Relaxed structures: Zn2HgO3

In Zn2HgO3, a fraction x of the Zn atoms was replaced by Mg. Every composition used one cell of 12 atoms with 4 of these sites, and the atoms and the lattice relaxed.

Zn2HgO3 (C2/m), relaxed in HSE06 (our DFT code):
{"group": "C2/m", "cell": {"a": 5.459, "b": 3.152, "c": 8.662, "beta": 102.14}, "sites": [["Hg", "2a", 0, 0, 0], ["O", "2d", 0, 0.5, 0.5], ["O", "4i", 0.0774, 0, 0.2326], ["Zn", "4i", 0.2143, 0, 0.6425]]}

Zn2HgO3 (C2/m), relaxed in r2SCAN+D3(BJ)-ATM (our DFT code):
{"group": "C2/m", "cell": {"a": 5.406, "b": 3.122, "c": 8.671, "beta": 102.02}, "sites": [["Hg", "2a", 0, 0, 0], ["O", "2d", 0, 0.5, 0.5], ["O", "4i", 0.078, 0, 0.2344], ["Zn", "4i", 0.2142, 0, 0.6424]]}

Zn2HgO3 (C2/m), relaxed in CAM-B3LYP+SOC (our DFT code):
{"group": "C2/m", "cell": {"a": 5.465, "b": 3.156, "c": 8.655, "beta": 102.18}, "sites": [["Hg", "2a", 0, 0, 0], ["O", "2d", 0, 0.5, 0.5], ["O", "4i", 0.0768, 0, 0.2318], ["Zn", "4i", 0.2145, 0, 0.6425]]}

MgZn3Hg2O6 (Pm), relaxed in PBEsol (our DFT code):
{"group": "Pm", "cell": {"a": 5.403, "b": 3.125, "c": 8.65, "beta": 102.02}, "sites": [["Hg", "1a", 0.0005, 0, 0.0008], ["Hg", "1b", 0.5005, 0.5, 0.0001], ["Mg", "1a", 0.7851, 0, 0.3581], ["O", "1a", 0.0777, 0, 0.2353], ["O", "1a", 0.501, 0, 0.4993], ["O", "1a", 0.9227, 0, 0.7662], ["O", "1b", 0.4212, 0.5, 0.7654], ["O", "1b", 0.5804, 0.5, 0.2343], ["O", "1b", 0.9954, 0.5, 0.4988], ["Zn", "1a", 0.2141, 0, 0.6408], ["Zn", "1b", 0.2867, 0.5, 0.356], ["Zn", "1b", 0.7147, 0.5, 0.6449]]}

MgZn3Hg2O6 (Pm), relaxed in r2SCAN (our DFT code):
{"group": "Pm", "cell": {"a": 5.412, "b": 3.127, "c": 8.673, "beta": 102.01}, "sites": [["Hg", "1a", 0.0004, 0, 0.0009], ["Hg", "1b", 0.5005, 0.5, 0.0002], ["Mg", "1a", 0.7853, 0, 0.3582], ["O", "1a", 0.077, 0, 0.2351], ["O", "1a", 0.5018, 0, 0.4991], ["O", "1a", 0.9227, 0, 0.7667], ["O", "1b", 0.4212, 0.5, 0.7658], ["O", "1b", 0.5809, 0.5, 0.2342], ["O", "1b", 0.9953, 0.5, 0.4985], ["Zn", "1a", 0.2138, 0, 0.6407], ["Zn", "1b", 0.2869, 0.5, 0.3566], ["Zn", "1b", 0.7144, 0.5, 0.6442]]}

MgZn3Hg2O6 (Pm), relaxed in r2SCAN+D3(BJ)-ATM (our DFT code):
{"group": "Pm", "cell": {"a": 5.393, "b": 3.116, "c": 8.662, "beta": 102.03}, "sites": [["Hg", "1a", 0.0004, 0, 0.0009], ["Hg", "1b", 0.5006, 0.5, 0.0002], ["Mg", "1a", 0.785, 0, 0.3583], ["O", "1a", 0.0764, 0, 0.2351], ["O", "1a", 0.5017, 0, 0.4991], ["O", "1a", 0.9233, 0, 0.7667], ["O", "1b", 0.4217, 0.5, 0.7658], ["O", "1b", 0.5805, 0.5, 0.2343], ["O", "1b", 0.9952, 0.5, 0.4984], ["Zn", "1a", 0.2141, 0, 0.6406], ["Zn", "1b", 0.2865, 0.5, 0.3567], ["Zn", "1b", 0.7147, 0.5, 0.644]]}

MgZnHgO3 (P2/m), relaxed in PBEsol (our DFT code):
{"group": "P2/m", "cell": {"a": 5.392, "b": 3.12, "c": 8.648, "beta": 101.97}, "sites": [["Hg", "1a", 0, 0, 0], ["Hg", "1e", 0.5, 0.5, 0], ["Mg", "2m", 0.2159, 0, 0.6411], ["O", "1f", 0, 0.5, 0.5], ["O", "1g", 0.5, 0, 0.5], ["O", "2m", 0.0761, 0, 0.2342], ["O", "2n", 0.4202, 0.5, 0.7661], ["Zn", "2n", 0.2855, 0.5, 0.3548]]}

MgZnHgO3 (P2/m), relaxed in r2SCAN (our DFT code):
{"group": "P2/m", "cell": {"a": 5.398, "b": 3.122, "c": 8.667, "beta": 101.98}, "sites": [["Hg", "1a", 0, 0, 0], ["Hg", "1e", 0.5, 0.5, 0], ["Mg", "2m", 0.2156, 0, 0.6409], ["O", "1f", 0, 0.5, 0.5], ["O", "1g", 0.5, 0, 0.5], ["O", "2m", 0.0752, 0, 0.234], ["O", "2n", 0.4198, 0.5, 0.766], ["Zn", "2n", 0.2856, 0.5, 0.3555]]}

MgZnHgO3 (P2/m), relaxed in GAM (VASP):
{"group": "P2/m", "cell": {"a": 5.562, "b": 3.218, "c": 8.834, "beta": 102.33}, "sites": [["Hg", "1a", 0, 0, 0], ["Hg", "1e", 0.5, 0.5, 0], ["Mg", "2m", 0.2174, 0, 0.6416], ["O", "1f", 0, 0.5, 0.5], ["O", "1g", 0.5, 0, 0.5], ["O", "2m", 0.0704, 0, 0.2355], ["O", "2n", 0.4188, 0.5, 0.7639], ["Zn", "2n", 0.2832, 0.5, 0.3544]]}

MgZnHgO3 (P2/m), relaxed in r2SCAN+D3(BJ)-ATM (our DFT code):
{"group": "P2/m", "cell": {"a": 5.378, "b": 3.11, "c": 8.658, "beta": 102.09}, "sites": [["Hg", "1a", 0, 0, 0], ["Hg", "1e", 0.5, 0.5, 0], ["Mg", "2m", 0.2161, 0, 0.6408], ["O", "1f", 0, 0.5, 0.5], ["O", "1g", 0.5, 0, 0.5], ["O", "2m", 0.074, 0, 0.234], ["O", "2n", 0.4208, 0.5, 0.766], ["Zn", "2n", 0.285, 0.5, 0.3556]]}

MgZnHgO3 (P2/m), relaxed in CAM-B3LYP+SOC (our DFT code):
{"group": "P2/m", "cell": {"a": 5.422, "b": 3.136, "c": 8.635, "beta": 102.12}, "sites": [["Hg", "1a", 0, 0, 0], ["Hg", "1e", 0.5, 0.5, 0], ["Mg", "2m", 0.2157, 0, 0.6412], ["O", "1f", 0, 0.5, 0.5], ["O", "1g", 0.5, 0, 0.5], ["O", "2m", 0.0723, 0, 0.2318], ["O", "2n", 0.4196, 0.5, 0.7678], ["Zn", "2n", 0.2848, 0.5, 0.3561]]}

Mg3ZnHg2O6 (Pm), relaxed in PBEsol (our DFT code):
{"group": "Pm", "cell": {"a": 5.391, "b": 3.116, "c": 8.636, "beta": 102.07}, "sites": [["Hg", "1a", 0.0002, 0, 0.0013], ["Hg", "1b", 0.4997, 0.5, 0.0001], ["Mg", "1a", 0.7853, 0, 0.3549], ["Mg", "1b", 0.286, 0.5, 0.3583], ["Mg", "1b", 0.7155, 0.5, 0.6436], ["O", "1a", 0.079, 0, 0.2351], ["O", "1a", 0.5041, 0, 0.499], ["O", "1a", 0.9208, 0, 0.7673], ["O", "1b", 0.4224, 0.5, 0.7658], ["O", "1b", 0.5774, 0.5, 0.234], ["O", "1b", 0.9964, 0.5, 0.498], ["Zn", "1a", 0.2131, 0, 0.6427]]}

Mg3ZnHg2O6 (Pm), relaxed in r2SCAN (our DFT code):
{"group": "Pm", "cell": {"a": 5.391, "b": 3.115, "c": 8.653, "beta": 102.04}, "sites": [["Hg", "1a", 0.0002, 0, 0.0012], ["Hg", "1b", 0.4999, 0.5, 0.0003], ["Mg", "1a", 0.7854, 0, 0.3556], ["Mg", "1b", 0.286, 0.5, 0.3585], ["Mg", "1b", 0.7152, 0.5, 0.6429], ["O", "1a", 0.0789, 0, 0.2351], ["O", "1a", 0.5039, 0, 0.4989], ["O", "1a", 0.9202, 0, 0.7671], ["O", "1b", 0.4234, 0.5, 0.7661], ["O", "1b", 0.5774, 0.5, 0.2342], ["O", "1b", 0.9961, 0.5, 0.4978], ["Zn", "1a", 0.2132, 0, 0.6423]]}

Mg3ZnHg2O6 (Pm), relaxed in r2SCAN+D3(BJ)-ATM (our DFT code):
{"group": "Pm", "cell": {"a": 5.371, "b": 3.103, "c": 8.64, "beta": 102.07}, "sites": [["Hg", "1a", 0.0001, 0, 0.0012], ["Hg", "1b", 0.5, 0.5, 0.0004], ["Mg", "1a", 0.7852, 0, 0.3558], ["Mg", "1b", 0.2858, 0.5, 0.3586], ["Mg", "1b", 0.7154, 0.5, 0.6427], ["O", "1a", 0.0785, 0, 0.2352], ["O", "1a", 0.5039, 0, 0.4989], ["O", "1a", 0.9206, 0, 0.767], ["O", "1b", 0.424, 0.5, 0.7661], ["O", "1b", 0.577, 0.5, 0.2343], ["O", "1b", 0.996, 0.5, 0.4977], ["Zn", "1a", 0.2134, 0, 0.6421]]}

Mg2HgO3 (C2/m), relaxed in HSE06 (our DFT code):
{"group": "C2/m", "cell": {"a": 5.398, "b": 3.116, "c": 8.617, "beta": 102.06}, "sites": [["Hg", "2a", 0, 0, 0], ["Mg", "4i", 0.2144, 0, 0.643], ["O", "2d", 0, 0.5, 0.5], ["O", "4i", 0.0775, 0, 0.233]]}

Mg2HgO3 (C2/m), relaxed in PBEsol (our DFT code):
{"group": "C2/m", "cell": {"a": 5.388, "b": 3.111, "c": 8.625, "beta": 102.03}, "sites": [["Hg", "2a", 0, 0, 0], ["Mg", "4i", 0.2146, 0, 0.6437], ["O", "2d", 0, 0.5, 0.5], ["O", "4i", 0.0779, 0, 0.2338]]}

Mg2HgO3 (C2/m), relaxed in r2SCAN (our DFT code):
{"group": "C2/m", "cell": {"a": 5.383, "b": 3.108, "c": 8.639, "beta": 102.0}, "sites": [["Hg", "2a", 0, 0, 0], ["Mg", "4i", 0.2144, 0, 0.6431], ["O", "2d", 0, 0.5, 0.5], ["O", "4i", 0.0779, 0, 0.234]]}

Mg2HgO3 (C2/m), relaxed in r2SCAN+D3(BJ)-ATM (our DFT code):
{"group": "C2/m", "cell": {"a": 5.363, "b": 3.096, "c": 8.623, "beta": 101.98}, "sites": [["Hg", "2a", 0, 0, 0], ["Mg", "4i", 0.2143, 0, 0.6429], ["O", "2d", 0, 0.5, 0.5], ["O", "4i", 0.078, 0, 0.2341]]}

Mg2HgO3 (C2/m), relaxed in CAM-B3LYP+SOC (our DFT code):
{"group": "C2/m", "cell": {"a": 5.39, "b": 3.112, "c": 8.603, "beta": 102.07}, "sites": [["Hg", "2a", 0, 0, 0], ["Mg", "4i", 0.2143, 0, 0.6426], ["O", "2d", 0, 0.5, 0.5], ["O", "4i", 0.0773, 0, 0.2326]]}
